CuRu3 (Pm-3m)

This crystal was built from Pt (Fm-3m) by replacing Pt by Cu, then replacing 75% of the Cu by Ru in an ordered pattern.

How was it computed?
We optimised the atoms and lattice with plane-wave PBEsol in VASP, keeping the symmetry. We then ran r2SCAN (GPAW) on the result. For comparison we relaxed it with the machine-learned potential PET-OMat-S.

Computing times, on virtual CPUs of a shared Intel Xeon (Granite Rapids) server
Method | k-points | One run
PBEsol (VASP) | 10×10×10 | not given
r2SCAN (GPAW) | 10×10×10 | 7.3 min on 2 CPUs
PET-OMat-S | n/a | under 1 s on 1 CPU
One run is the wall time to compute the 4-atom cell from scratch, at fixed geometry with those k-points, plus any analysis of its bands, orbitals and charges, which differs between methods.

The density of states is a broadened average over interpolated bands, and can be 20% or more from the value at the Fermi level itself. Bulk CuRu3 was computed with parallel spins. At its relaxed geometry under PBEsol, the lower of two antiparallel starts ends within 15 meV per magnetic atom, so the true order is left open.

Where are the atoms?
data_CuRu3
_symmetry_space_group_name_H-M 'Pm-3m'
_symmetry_Int_Tables_number 221
_cell_length_a 3.736
_cell_length_b 3.736
_cell_length_c 3.736
_cell_angle_alpha 90
_cell_angle_beta 90
_cell_angle_gamma 90
loop_
_atom_site_label
_atom_site_fract_x
_atom_site_fract_y
_atom_site_fract_z
Ru1 0 0 0.5
Cu1 0.5 0.5 0.5

What does the calculation predict?
Property | Method and value
Formation energy (eV/atom) | PBEsol gives 0.392, PET-OMat-S gives 0.360
Spin moment per atom (μB) | PBEsol gives 0.35, r2SCAN gives 0.74
Volume per atom (Å³) | PBEsol gives 13.03, PET-OMat-S gives 13.49
Bulk modulus (GPa) | PBEsol gives 283, PET-OMat-S gives 246
Density of states within 0.4 eV of E_F (states/eV per atom) | PBEsol gives 1.46, r2SCAN gives 0.97

It has no band gap in PBEsol, and the states at the Fermi level are mainly Ru d.

What is known of its stability?
At 0 K, PBEsol finds no imaginary vibration at the zone centre, though PET-OMat-S finds it unstable, with imaginary vibration in a supercell of 32 atoms (down to 26i cm⁻¹). In PBEsol it is unstable against its elements.